Relaxed structures: TiPtSi

One point defect at a time was put into TiPtSi: Si vacancy; Ti-on-Si antisite; Pt-on-Si antisite. The perfect cell has 36 atoms. Its lattice was held, and the atoms relaxed.

TiPtSi (P63mc), relaxed in r2SCAN+SOC:
{"group": "P6_3mc", "cell": {"a": 4.114, "c": 6.27}, "sites": [["Pt", "2b", "1/3", "2/3", 0.1776], ["Si", "2b", "1/3", "2/3", 0.7781], ["Ti", "2a", 0, 0, 0.0016]]}

A neutral Si vacancy in TiPtSi (P63mc), 36-atom cell, relaxed in r2SCAN:
{"group": "P31m", "cell": {"a": 7.134, "c": 12.543}, "sites": [["Pt", "1a", 0, 0, 0.4082], ["Pt", "1a", 0, 0, 0.9088], ["Pt", "2b", "1/3", "2/3", 0.4101], ["Pt", "2b", "1/3", "2/3", 0.9096], ["Pt", "3c", 0, 0.6652, 0.6619], ["Pt", "3c", 0, 0.6676, 0.1612], ["Si", "1a", 0, 0, 0.1099], ["Si", "2b", "1/3", "2/3", 0.1106], ["Si", "2b", "1/3", "2/3", 0.6069], ["Si", "3c", 0, 0.6644, 0.3637], ["Si", "3c", 0, 0.6676, 0.859], ["Ti", "3c", 0, 0.3162, 0.5036], ["Ti", "3c", 0, 0.3317, 0.7478], ["Ti", "3c", 0, 0.3334, 0.9991], ["Ti", "3c", 0, 0.3339, 0.2509]]}

A neutral Si vacancy in TiPtSi (P63mc), 36-atom cell, relaxed in PBEsol:
{"group": "P31m", "cell": {"a": 7.136, "c": 12.255}, "sites": [["Pt", "1a", 0, 0, 0.4093], ["Pt", "1a", 0, 0, 0.9073], ["Pt", "2b", "1/3", "2/3", 0.4075], ["Pt", "2b", "1/3", "2/3", 0.9071], ["Pt", "3c", 0, 0.3297, 0.6588], ["Pt", "3c", 0, 0.3321, 0.1598], ["Si", "1a", 0, 0, 0.1118], ["Si", "2b", "1/3", "2/3", 0.1128], ["Si", "2b", "1/3", "2/3", 0.6093], ["Si", "3c", 0, 0.331, 0.8604], ["Si", "3c", 0, 0.3347, 0.3664], ["Ti", "3c", 0, 0.6639, 0.7478], ["Ti", "3c", 0, 0.6658, 0.2512], ["Ti", "3c", 0, 0.6658, 0.999], ["Ti", "3c", 0, 0.6805, 0.5038]]}

A neutral Si vacancy in TiPtSi (P63mc), 36-atom cell, relaxed in r2SCAN+SOC:
{"group": "P31m", "cell": {"a": 7.126, "c": 12.54}, "sites": [["Pt", "1a", 0, 0, 0.4071], ["Pt", "1a", 0, 0, 0.9082], ["Pt", "2b", "1/3", "2/3", 0.4106], ["Pt", "2b", "1/3", "2/3", 0.9098], ["Pt", "3c", 0, 0.6641, 0.6612], ["Pt", "3c", 0, 0.6675, 0.1611], ["Si", "1a", 0, 0, 0.1097], ["Si", "2b", "1/3", "2/3", 0.1106], ["Si", "2b", "1/3", "2/3", 0.6073], ["Si", "3c", 0, 0.664, 0.3638], ["Si", "3c", 0, 0.6669, 0.8586], ["Ti", "3c", 0, 0.3145, 0.5046], ["Ti", "3c", 0, 0.3302, 0.7478], ["Ti", "3c", 0, 0.3332, 0.9991], ["Ti", "3c", 0, 0.3338, 0.2511]]}

A neutral Ti-on-Si antisite in TiPtSi (P63mc), 36-atom cell, relaxed in r2SCAN:
{"group": "P31m", "cell": {"a": 7.134, "c": 12.543}, "sites": [["Pt", "1a", 0, 0, 0.4084], ["Pt", "1a", 0, 0, 0.9092], ["Pt", "2b", "1/3", "2/3", 0.4095], ["Pt", "2b", "1/3", "2/3", 0.9122], ["Pt", "3c", 0, 0.6673, 0.6598], ["Pt", "3c", 0, 0.6678, 0.1607], ["Si", "1a", 0, 0, 0.11], ["Si", "2b", "1/3", "2/3", 0.1114], ["Si", "2b", "1/3", "2/3", 0.613], ["Si", "3c", 0, 0.6674, 0.8614], ["Si", "3c", 0, 0.6705, 0.3612], ["Ti", "1a", 0, 0, 0.6058], ["Ti", "3c", 0, 0.3337, 0.0004], ["Ti", "3c", 0, 0.3358, 0.2484], ["Ti", "3c", 0, 0.3383, 0.7535], ["Ti", "3c", 0, 0.3449, 0.4982]]}

A neutral Ti-on-Si antisite in TiPtSi (P63mc), 36-atom cell, relaxed in PBEsol:
{"group": "P31m", "cell": {"a": 7.136, "c": 12.255}, "sites": [["Pt", "1a", 0, 0, 0.4049], ["Pt", "1a", 0, 0, 0.903], ["Pt", "2b", "1/3", "2/3", 0.407], ["Pt", "2b", "1/3", "2/3", 0.9097], ["Pt", "3c", 0, 0.3319, 0.158], ["Pt", "3c", 0, 0.3338, 0.6575], ["Si", "1a", 0, 0, 0.1105], ["Si", "2b", "1/3", "2/3", 0.1136], ["Si", "2b", "1/3", "2/3", 0.6146], ["Si", "3c", 0, 0.3297, 0.3637], ["Si", "3c", 0, 0.333, 0.8634], ["Ti", "1a", 0, 0, 0.6087], ["Ti", "3c", 0, 0.6556, 0.4995], ["Ti", "3c", 0, 0.6612, 0.754], ["Ti", "3c", 0, 0.6638, 0.2493], ["Ti", "3c", 0, 0.6665, 0.001]]}

A neutral Ti-on-Si antisite in TiPtSi (P63mc), 36-atom cell, relaxed in r2SCAN+SOC:
{"group": "P31m", "cell": {"a": 7.126, "c": 12.54}, "sites": [["Pt", "1a", 0, 0, 0.4079], ["Pt", "1a", 0, 0, 0.9087], ["Pt", "2b", "1/3", "2/3", 0.4094], ["Pt", "2b", "1/3", "2/3", 0.9122], ["Pt", "3c", 0, 0.6666, 0.66], ["Pt", "3c", 0, 0.6678, 0.1604], ["Si", "1a", 0, 0, 0.11], ["Si", "2b", "1/3", "2/3", 0.1114], ["Si", "2b", "1/3", "2/3", 0.6129], ["Si", "3c", 0, 0.6672, 0.8614], ["Si", "3c", 0, 0.6703, 0.3612], ["Ti", "1a", 0, 0, 0.6059], ["Ti", "3c", 0, 0.3335, 0.0005], ["Ti", "3c", 0, 0.3357, 0.2487], ["Ti", "3c", 0, 0.338, 0.7535], ["Ti", "3c", 0, 0.3445, 0.4984]]}

A neutral Pt-on-Si antisite in TiPtSi (P63mc), 36-atom cell, relaxed in r2SCAN:
{"group": "P31m", "cell": {"a": 7.134, "c": 12.543}, "sites": [["Pt", "1a", 0, 0, 0.3937], ["Pt", "1a", 0, 0, 0.615], ["Pt", "1a", 0, 0, 0.9112], ["Pt", "2b", "1/3", "2/3", 0.4074], ["Pt", "2b", "1/3", "2/3", 0.9136], ["Pt", "3c", 0, 0.6284, 0.6631], ["Pt", "3c", 0, 0.6664, 0.1598], ["Si", "1a", 0, 0, 0.1113], ["Si", "2b", "1/3", "2/3", 0.1114], ["Si", "2b", "1/3", "2/3", 0.6059], ["Si", "3c", 0, 0.6557, 0.8598], ["Si", "3c", 0, 0.663, 0.3609], ["Ti", "3c", 0, 0.3008, 0.7513], ["Ti", "3c", 0, 0.3224, 0.5048], ["Ti", "3c", 0, 0.3298, 0.0002], ["Ti", "3c", 0, 0.3336, 0.2496]]}

A neutral Pt-on-Si antisite in TiPtSi (P63mc), 36-atom cell, relaxed in PBEsol:
{"group": "P31m", "cell": {"a": 7.136, "c": 12.255}, "sites": [["Pt", "1a", 0, 0, 0.3936], ["Pt", "1a", 0, 0, 0.6211], ["Pt", "1a", 0, 0, 0.9083], ["Pt", "2b", "1/3", "2/3", 0.4046], ["Pt", "2b", "1/3", "2/3", 0.9108], ["Pt", "3c", 0, 0.3331, 0.1577], ["Pt", "3c", 0, 0.3652, 0.6592], ["Si", "1a", 0, 0, 0.113], ["Si", "2b", "1/3", "2/3", 0.1137], ["Si", "2b", "1/3", "2/3", 0.6072], ["Si", "3c", 0, 0.337, 0.3635], ["Si", "3c", 0, 0.3414, 0.8614], ["Ti", "3c", 0, 0.6663, 0.25], ["Ti", "3c", 0, 0.6692, 0.0002], ["Ti", "3c", 0, 0.6786, 0.5061], ["Ti", "3c", 0, 0.6903, 0.751]]}

A neutral Pt-on-Si antisite in TiPtSi (P63mc), 36-atom cell, relaxed in r2SCAN+SOC:
{"group": "P31m", "cell": {"a": 7.126, "c": 12.54}, "sites": [["Pt", "1a", 0, 0, 0.3944], ["Pt", "1a", 0, 0, 0.615], ["Pt", "1a", 0, 0, 0.9107], ["Pt", "2b", "1/3", "2/3", 0.4077], ["Pt", "2b", "1/3", "2/3", 0.9136], ["Pt", "3c", 0, 0.6291, 0.663], ["Pt", "3c", 0, 0.6664, 0.1597], ["Si", "1a", 0, 0, 0.1111], ["Si", "2b", "1/3", "2/3", 0.1113], ["Si", "2b", "1/3", "2/3", 0.6062], ["Si", "3c", 0, 0.6555, 0.8597], ["Si", "3c", 0, 0.6631, 0.3608], ["Ti", "3c", 0, 0.3014, 0.7512], ["Ti", "3c", 0, 0.322, 0.5049], ["Ti", "3c", 0, 0.3298, 0.0002], ["Ti", "3c", 0, 0.3334, 0.2497]]}
